Hf4AgGaN2 (P-6m2)

This crystal was derived from Hf4AuGaN2 (P-6m2) by replacing Au by Ag.

Our DFT code relaxed the cell in r2SCAN, with our DFT code's soft PAW datasets, plane waves to 500 eV, Gaussian smearing of 0.1 eV. A copy was also relaxed with PBEsol (our DFT code).

Computing times, on virtual CPUs of a shared AMD EPYC server
Method | k-points | One run
r2SCAN (our DFT code) | 13×13×3 | 1.7 min on 1 CPU
PBEsol (our DFT code) | 13×13×3 | 66 s on 1 CPU
OFR2 (VASP) | 13×13×3 | not given
r2SCAN+SOC (our DFT code) | 13×13×3 | 2.2 min on 2 CPUs
HSE06 (our DFT code) | 11×11×3 | 51 s on 8 CPUs
HISS+SOC (our DFT code) | 11×11×3 | 4 min on 16 CPUs
One run is the wall time to compute the 8-atom cell from scratch, at fixed geometry with those k-points, plus any analysis of its bands, orbitals and charges, which differs between methods.

The resistivity is only the part that phonons cause in a perfect, ordered crystal, by the Boltzmann equation with harmonic phonons and no thermal expansion. In tests, half of 74 compounds measured 1.1 to 2 times r2SCAN's value, or 1.2 to 2.1 times PBEsol's, in part from their defects. A quarter measured more, carbides often several times as much, and a few about a third less than was computed. Spin-orbit coupling is left out, and can matter with Hf: in tests with Ta, W, Re, Ir and Pt, leaving it out put the resistivity 4 to 36% low. The mean over directions is the inverse of the mean conductivity, and is near a polycrystal's value.

data_Hf4AgGaN2
_symmetry_space_group_name_H-M 'P-6m2'
_symmetry_Int_Tables_number 187
_cell_length_a 3.211
_cell_length_b 3.211
_cell_length_c 14.09
_cell_angle_alpha 90
_cell_angle_beta 90
_cell_angle_gamma 120
loop_
_atom_site_label
_atom_site_fract_x
_atom_site_fract_y
_atom_site_fract_z
N1 0.3333 0.6667 0.2543
Ga1 0 0 0.5
Hf1 0.6667 0.3333 0.3442
Hf2 0 0 0.1661
Ag1 0.6667 0.3333 0

Formation energy (eV/atom): r2SCAN gives −1.074, PBEsol gives −1.087
Volume per atom (Å³): r2SCAN gives 15.72, PBEsol gives 15.42
Resistivity from phonons at 300 K (mean over directions), in μΩ cm: r2SCAN gives 35.9, PBEsol gives 33.2
Bulk modulus (GPa): PBEsol gives 166

It has no band gap in r2SCAN, and the states at the Fermi level are mainly Hf d. It has none in HSE06 or HISS+SOC either.

At 0 K, r2SCAN finds no imaginary vibration in a supercell of 400 atoms.